Orthorhombic AgNiIn2Bi2 from first principles

AgNiIn2Bi2 was modelled from AgCuIn2Bi2 (F222; itself made from AgIn2 by substitution) by replacing Cu by Pd, then replacing Pd by Ni.

Structure relaxed by r2SCAN in our DFT code. Relaxed separately: the hybrid HSE06 (our DFT code), PBEsol (our DFT code) and the machine-learned potential PET-OMat-S.

Computing times, on virtual CPUs of a shared AMD EPYC server
Method | k-points | One run
r2SCAN (our DFT code) | 8×8×8 | 2 min on 1 CPU
PBEsol (our DFT code) | 8×8×8 | 77 s on 1 CPU
LAK (VASP) | 8×8×8 | not given
mBEEF (VASP) | 8×8×8 | not given
HSE06 (our DFT code) | 7×7×7 | 84 s on 6 CPUs
PET-OMat-S | n/a | under 1 s on 1 CPU
PBEsol+DMFT (w2dynamics) | 8×8×8 | not given
One run is the wall time to compute the 6-atom cell from scratch, at fixed geometry with those k-points, plus any analysis of its bands, orbitals and charges, which differs between methods. DMFT's k-points and times are for primitive cells, which can have fewer atoms, and one run covers its bands and all the iterations of its loop.

The properties listed below are for a state with no moment on Ni. HSE06 tends to make a metal's bands too wide and its moments too large, so a GGA is often nearer to measurement. The density of states is a broadened average over interpolated bands, and can be 20% or more from the value at the Fermi level itself.

Property | Method and value
Formation energy (eV/atom) | r2SCAN gives 0.118, HSE06 gives 0.058, PBEsol gives 0.039, PET-OMat-S gives 0.058
Volume per atom (Å³) | r2SCAN gives 22.63, HSE06 gives 22.64, PBEsol gives 21.97, PET-OMat-S gives 23.25
Bulk modulus (GPa) | PBEsol gives 75, PET-OMat-S gives 62
Density of states at E_F (states/eV per atom) | r2SCAN gives 0.45, HSE06 gives 0.42, PBEsol gives 0.46
Highest phonon at Γ (cm⁻¹) | r2SCAN gives 139, HSE06 gives 146, PBEsol gives 152, PET-OMat-S gives 141

It has no band gap in r2SCAN. It has none in HSE06 either. Dynamical mean-field theory (PBEsol+DMFT in w2dynamics; U = 8.5 eV and J = 0.93 eV on Ni d) describes the paramagnet at 600 K. Such results depend on U and J. The paramagnet is a Fermi liquid. It has a mass enhancement of 1.2 and no large unscreened d moment.

At 0 K, r2SCAN finds a vibration that is very soft or unstable, though local-orbital PBEsol in the program CP2K finds no imaginary vibration at the zone centre. In r2SCAN it is unstable against its elements.

The crystal is orthorhombic (F222). Its primitive cell in extended XYZ format, in Å:
6
Lattice="0 4.8659 4.9033 2.8458 0 4.9033 2.8458 4.8659 0" pbc="T T T"
Ni 0 0 0
Ag 2.846 4.866 4.903
In 1.423 4.024 2.452
In 1.423 0.842 2.452
Bi 4.269 7.299 5.756
Bi 4.269 7.299 8.954